La2AlSi (P21/m)

The starting structure is a calculated one from the Alexandria database (agm003629074).

The geometry is from r2SCAN (our DFT code, 500 eV cutoff) under symmetry constraints. Single-point runs followed with the hybrid HSE06 (our DFT code). Values from PBEsol (our DFT code) and the machine-learned potential PET-MAD-S 1.6 follow a separate relaxation.

Computing times, on virtual CPUs of a shared AMD EPYC server
Method | k-points | One run
r2SCAN (our DFT code) | 7×9×5 | 1.7 min on 1 CPU
PBEsol (our DFT code) | 7×9×5 | 68 s on 1 CPU
OFR2 (VASP) | 7×9×5 | not given
r2SCAN+D4 (our DFT code) | 7×9×5 | 62 s on 1 CPU
HSE06 (our DFT code) | 7×9×5 | 48 s on 8 CPUs
PET-MAD-S 1.6 | n/a | under 1 s on 1 CPU
One run is the wall time to compute the 8-atom cell from scratch, at fixed geometry with those k-points, plus any analysis of its bands, orbitals and charges, which differs between methods.

HSE06 tends to make a metal's bands too wide and its moments too large, so a GGA is often nearer to measurement. The density of states is a broadened average over interpolated bands, and can be 20% or more from the value at the Fermi level itself.

Formation energy (eV/atom): r2SCAN gives −0.653, PBEsol gives −0.583, PET-MAD-S 1.6 gives −0.649
Volume per atom (Å³): r2SCAN gives 27.71, PBEsol gives 26.40, PET-MAD-S 1.6 gives 27.49
Bulk modulus (GPa): PBEsol gives 58, PET-MAD-S 1.6 gives 50
Density of states at E_F (states/eV per atom): r2SCAN gives 0.84, HSE06 gives 0.70, PBEsol gives 0.91
Shear modulus (GPa): PBEsol gives 24, PET-MAD-S 1.6 gives 13
Debye temperature from elasticity (K): PBEsol gives 239, PET-MAD-S 1.6 gives 181
Highest phonon at Γ (cm⁻¹): PBEsol gives 344, PET-MAD-S 1.6 gives 275

It has no band gap in r2SCAN, and the states at the Fermi level are mainly La d. It has none in HSE06 either. r2SCAN in the program GPAW has no result, as it didn't converge within the allowed steps.

At 0 K, PBEsol finds no imaginary vibration at the zone centre.

Monoclinic, P21/m (No. 11), with a = 6.238 Å, b = 4.134 Å, c = 9.046 Å, β = 108.1°
Al 2e (0.350, 1/4, 0.720)
Si 2e (0.848, 1/4, 0.213)
La 2e (0.204, 3/4, 0.428), 2e (0.281, 1/4, 0.069)